Ca3FeO4 (Pm-3m)

Ca3FeO4 was derived from CaO (Fm-3m) by replacing 25% of the Ca by Fe in an ordered pattern.

We optimised the atoms and lattice with plane-wave r2SCAN in our DFT code, keeping the symmetry. For comparison we relaxed it with PBEsol (our DFT code) and the machine-learned potential PET-OMat-S.

Computing times, on virtual CPUs of a shared AMD EPYC server
Method | k-points | One run
r2SCAN (our DFT code) | 7×7×7 | 24 s on 1 CPU
r2SCAN (GPAW) | 7×7×7 | not given
PBEsol (our DFT code) | 7×7×7 | 14 s on 1 CPU
rSCAN (VASP) | 7×7×7 | not given
HSEsol (VASP) | 4×4×4 | not given
PET-OMat-S | n/a | under 1 s on 1 CPU
PBEsol+DMFT (w2dynamics) | 14×14×14 | not given
One run is the wall time to compute the 8-atom cell from scratch, at fixed geometry with those k-points, plus any analysis of its bands, orbitals and charges, which differs between methods. DMFT's k-points and times are for primitive cells, which can have fewer atoms, and one run covers its bands and all the iterations of its loop.

A machine-learned potential finds that this structure, once disturbed, distorts and gains at least 27 meV per atom. Bulk Ca3FeO4 was computed with parallel spins. At its relaxed geometry under PBEsol, the lower of two antiparallel starts ends about 25 meV per magnetic atom higher, and no other order was tried. A review of the runs doubts the band gap and formation energy from r2SCAN (our DFT code) and rSCAN (VASP), as the run may have ended in a false, metastable or unconverged electronic or spin state.

The crystal is cubic (Pm-3m). Its primitive cell in fractional coordinates:
a, b, c = 4.67, 4.67, 4.67 Å; α, β, γ = 90°, 90°, 90°
O 0.5 0.5 0.5
O 0.5 0 0
O 0 0.5 0
O 0 0 0.5
Fe 0 0 0
Ca 0 0.5 0.5
Ca 0.5 0 0.5
Ca 0.5 0.5 0

At 0 K, PBEsol finds it unstable, with imaginary vibration at the zone centre (down to 157i cm⁻¹).

Formation energy (eV/atom): r2SCAN gives −2.615, PBEsol gives −2.406
Spin moment per atom (μB): r2SCAN gives 0.50, PBEsol gives 0.50
Volume per atom (Å³): r2SCAN gives 12.73, PBEsol gives 12.50, PET-OMat-S gives 13.30
Bulk modulus (GPa): PBEsol gives 129, PET-OMat-S gives 108

It has no band gap in r2SCAN, and the states at the Fermi level are mainly Fe d. The hybrid HSE06 in our DFT code has no result, as its electronic state failed the program's own checks. The hybrid HSE06 in the program VASP has no result, as it failed a test of convergence. Dynamical mean-field theory (PBEsol+DMFT in w2dynamics; U = 7.2 eV and J = 0.82 eV on Fe d; a static U of 8 eV on O p) describes the paramagnet at 600 K. Such results depend on U and J, and a gap is typically 0.6 eV off. The paramagnet is an insulator, whose gap is set by a wide band with few states. It has a gap of about 3.7 eV and unscreened d moments of up to 3.9 μB.